Relaxed structures: MgSc2In

In MgSc2In, a fraction x of the Mg atoms was replaced by Cd. Every composition used one cell of 12 atoms with 3 of these sites, and the atoms and the lattice relaxed.

MgSc2In (C2/m), relaxed in SOGGA11 (VASP):
{"group": "C2/m", "cell": {"a": 6.63, "b": 6.63, "c": 4.377, "beta": 90.01}, "sites": [["In", "2b", 0, 0.5, 0], ["Mg", "2a", 0, 0, 0], ["Sc", "4f", 0.25, 0.25, 0.5]]}

Mg2CdSc6In3 (C2/m), relaxed in SOGGA11 (VASP):
{"group": "C2/m", "cell": {"a": 10.912, "b": 6.646, "c": 7.948, "beta": 94.75}, "sites": [["Cd", "2a", 0, 0, 0], ["In", "2b", 0, 0.5, 0], ["In", "4i", 0.1705, 0, 0.661], ["Mg", "4i", 0.1673, 0.5, 0.6638], ["Sc", "4e", 0.25, 0.25, 0], ["Sc", "8j", 0.0811, 0.2486, 0.33]]}

CdSc2In (C2/m), relaxed in GAM (VASP):
{"group": "C2/m", "cell": {"a": 7.137, "b": 7.18, "c": 3.584, "beta": 90.02}, "sites": [["Cd", "2a", 0, 0, 0], ["In", "2b", 0, 0.5, 0], ["Sc", "4f", 0.25, 0.25, 0.5]]}

CdSc2In (C2/m), relaxed in SOGGA11 (VASP):
{"group": "C2/m", "cell": {"a": 7.212, "b": 7.225, "c": 3.628, "beta": 90.03}, "sites": [["Cd", "2a", 0, 0, 0], ["In", "2b", 0, 0.5, 0], ["Sc", "4f", 0.25, 0.25, 0.5]]}

CdSc2In (C2/m), relaxed in HSE06 (our DFT code):
{"group": "C2/m", "cell": {"a": 7.062, "b": 7.085, "c": 3.546, "beta": 90.07}, "sites": [["Cd", "2a", 0, 0, 0], ["In", "2b", 0, 0.5, 0], ["Sc", "4f", 0.25, 0.25, 0.5]]}
